Relaxed structures: TiCrC2

A uniaxial stress strained TiCrC2 along [0001]. Positive strain is tensile. Indices refer to the conventional cell of the ordered crystal (R-3m). On the cubic axes of the simpler crystal in which Cr and Ti aren't told apart, [0001] is of the type <111>. The atoms and the rest of the lattice relaxed, so that the only stress is the imposed one.

TiCrC2 (R-3m), relaxed in PBE (VASP):
{"group": "R-3m", "cell": {"a": 2.96, "c": 14.571}, "sites": [["C", "6c", 0, 0, 0.2543], ["Cr", "3a", 0, 0, 0], ["Ti", "3b", 0, 0, 0.5]]}

TiCrC2 (R-3m), -1.2% uniaxial strain along [0001], relaxed in PBEsol (our DFT code):
{"group": "R-3m", "cell": {"a": 2.938, "c": 14.251}, "sites": [["C", "6c", 0, 0, 0.2545], ["Cr", "3a", 0, 0, 0], ["Ti", "3b", 0, 0, 0.5]]}

TiCrC2 (R-3m), -1.2% uniaxial strain along [0001], relaxed in PBE (VASP):
{"group": "R-3m", "cell": {"a": 2.968, "c": 14.396}, "sites": [["C", "6c", 0, 0, 0.2543], ["Cr", "3a", 0, 0, 0], ["Ti", "3b", 0, 0, 0.5]]}

TiCrC2 (R-3m), -2.4% uniaxial strain along [0001], relaxed in PBEsol (our DFT code):
{"group": "R-3m", "cell": {"a": 2.947, "c": 14.078}, "sites": [["C", "6c", 0, 0, 0.2545], ["Cr", "3a", 0, 0, 0], ["Ti", "3b", 0, 0, 0.5]]}

TiCrC2 (R-3m), -2.4% uniaxial strain along [0001], relaxed in PBE (VASP):
{"group": "R-3m", "cell": {"a": 2.978, "c": 14.221}, "sites": [["C", "6c", 0, 0, 0.2544], ["Cr", "3a", 0, 0, 0], ["Ti", "3b", 0, 0, 0.5]]}

TiCrC2 (R-3m), -3.6% uniaxial strain along [0001], relaxed in PBEsol (our DFT code):
{"group": "R-3m", "cell": {"a": 2.957, "c": 13.905}, "sites": [["C", "6c", 0, 0, 0.2546], ["Cr", "3a", 0, 0, 0], ["Ti", "3b", 0, 0, 0.5]]}

TiCrC2 (R-3m), -3.6% uniaxial strain along [0001], relaxed in PBE (VASP):
{"group": "R-3m", "cell": {"a": 2.988, "c": 14.047}, "sites": [["C", "6c", 0, 0, 0.2544], ["Cr", "3a", 0, 0, 0], ["Ti", "3b", 0, 0, 0.5]]}

TiCrC2 (R-3m), -3.6% uniaxial strain along [0001], relaxed in r2SCAN (our DFT code):
{"group": "R-3m", "cell": {"a": 2.975, "c": 14.006}, "sites": [["C", "6c", 0, 0, 0.2543], ["Cr", "3a", 0, 0, 0], ["Ti", "3b", 0, 0, 0.5]]}

TiCrC2 (R-3m), -3.6% uniaxial strain along [0001], other dimensions held, relaxed in PBEsol (our DFT code):
{"group": "R-3m", "cell": {"a": 2.93, "c": 13.905}, "sites": [["C", "6c", 0, 0, 0.2545], ["Cr", "3a", 0, 0, 0], ["Ti", "3b", 0, 0, 0.5]]}

TiCrC2 (R-3m), -3.6% uniaxial strain along [0001], other dimensions held, relaxed in PBE (VASP):
{"group": "R-3m", "cell": {"a": 2.96, "c": 14.047}, "sites": [["C", "6c", 0, 0, 0.2544], ["Cr", "3a", 0, 0, 0], ["Ti", "3b", 0, 0, 0.5]]}
